Relaxed structures: In2Sn

In In2Sn, every Sn atom was replaced by Al, Si or Ge. Each began in the structure of In2Sn, and the atoms and the lattice relaxed within its symmetry.

In2Sn (C2/m), relaxed in SOGGA11 (VASP):
{"group": "C2/m", "cell": {"a": 10.543, "b": 4.708, "c": 6.836, "beta": 102.84}, "sites": [["In", "4i", 0.0003, 0, 0.2491], ["In", "4i", 0.1672, 0.5, 0.0828], ["Sn", "4i", 0.166, 0.5, 0.5821]]}

In2Sn (C2/m), relaxed in r2SCAN (our DFT code):
{"group": "C2/m", "cell": {"a": 10.418, "b": 4.656, "c": 6.767, "beta": 102.57}, "sites": [["In", "4i", 0.0001, 0, 0.2481], ["In", "4i", 0.1672, 0.5, 0.0824], ["Sn", "4i", 0.1657, 0.5, 0.5812]]}

In2Sn (C2/m), relaxed in HSEsol (our DFT code) (doubtful: it relaxed to a cell whose proportions differ from the given one's by over 8%):
{"group": "C2/m", "cell": {"a": 9.932, "b": 4.836, "c": 6.508, "beta": 99.09}, "sites": [["In", "4i", 0.0008, 0, 0.7506], ["In", "4i", 0.1652, 0.5, 0.0811], ["Sn", "4i", 0.1663, 0.5, 0.5824]]}

In2Sn (C2/m), relaxed in HSE06 (our DFT code) (doubtful: it relaxed to a cell whose proportions differ from the given one's by over 8%):
{"group": "C2/m", "cell": {"a": 10.082, "b": 4.892, "c": 6.619, "beta": 99.4}, "sites": [["In", "4i", 0.0007, 0, 0.7502], ["In", "4i", 0.1656, 0.5, 0.081], ["Sn", "4i", 0.1663, 0.5, 0.581]]}

In2Al (C2/m), unstable to distortion according to a learned potential, relaxed in PBEsol (our DFT code):
{"group": "C2/m", "cell": {"a": 10.491, "b": 4.231, "c": 6.529, "beta": 109.85}, "sites": [["Al", "4i", 0.1706, 0.5, 0.5697], ["In", "4i", 0.0003, 0, 0.2626], ["In", "4i", 0.1733, 0.5, 0.0983]]}

In2Al (C2/m), unstable to distortion according to a learned potential, relaxed in SOGGA11 (VASP):
{"group": "C2/m", "cell": {"a": 10.876, "b": 4.353, "c": 6.734, "beta": 110.28}, "sites": [["Al", "4i", 0.1746, 0.5, 0.5659], ["In", "4i", 0.0048, 0, 0.7394], ["In", "4i", 0.171, 0.5, 0.0977]]}

In2Al (C2/m), unstable to distortion according to a learned potential, relaxed in r2SCAN (our DFT code):
{"group": "C2/m", "cell": {"a": 10.515, "b": 4.267, "c": 6.557, "beta": 109.57}, "sites": [["Al", "4i", 0.1711, 0.5, 0.5653], ["In", "4i", 0.0004, 0, 0.263], ["In", "4i", 0.1754, 0.5, 0.1013]]}

In2Al (C2/m), unstable to distortion according to a learned potential, relaxed in HSE06 (our DFT code):
{"group": "C2/m", "cell": {"a": 10.403, "b": 4.437, "c": 6.408, "beta": 107.98}, "sites": [["Al", "4i", 0.166, 0.5, 0.5729], ["In", "4i", 0.0065, 0, 0.2621], ["In", "4i", 0.177, 0.5, 0.1]]}

In2Si (C2/m), unstable to distortion according to a learned potential, relaxed in SOGGA11 (VASP):
{"group": "C2/m", "cell": {"a": 11.517, "b": 3.625, "c": 7.738, "beta": 115.37}, "sites": [["In", "4i", 0.0308, 0, 0.718], ["In", "4i", 0.1609, 0.5, 0.1104], ["Si", "4i", 0.1924, 0.5, 0.5335]]}

In2Ge (C2/m), relaxed in HSEsol (our DFT code):
{"group": "C2/m", "cell": {"a": 11.369, "b": 3.698, "c": 7.578, "beta": 117.55}, "sites": [["Ge", "4i", 0.1848, 0.5, 0.542], ["In", "4i", 0.0245, 0, 0.727], ["In", "4i", 0.1651, 0.5, 0.1132]]}

In2Al (C2/m), held on the lattice of In2Sn, relaxed in PBEsol (our DFT code):
{"group": "C2/m", "cell": {"a": 10.347, "b": 4.611, "c": 6.76, "beta": 105.23}, "sites": [["Al", "4i", 0.1705, 0.5, 0.5616], ["In", "4i", 0.0018, 0, 0.264], ["In", "4i", 0.174, 0.5, 0.0973]]}

In2Al (C2/m), held on the lattice of In2Sn, relaxed in SOGGA11 (VASP):
{"group": "C2/m", "cell": {"a": 10.542, "b": 4.708, "c": 6.839, "beta": 102.86}, "sites": [["Al", "4i", 0.1765, 0.5, 0.5618], ["In", "4i", 0.0073, 0, 0.7403], ["In", "4i", 0.168, 0.5, 0.0897]]}

In2Al (C2/m), held on the lattice of In2Sn, relaxed in HSE06 (our DFT code) (doubtful: it relaxed to a cell whose proportions differ from the given one's by over 8%):
{"group": "C2/m", "cell": {"a": 10.081, "b": 4.893, "c": 6.617, "beta": 99.43}, "sites": [["Al", "4i", 0.172, 0.5, 0.5427], ["In", "4i", 0.005, 0, 0.263], ["In", "4i", 0.1682, 0.5, 0.0646]]}
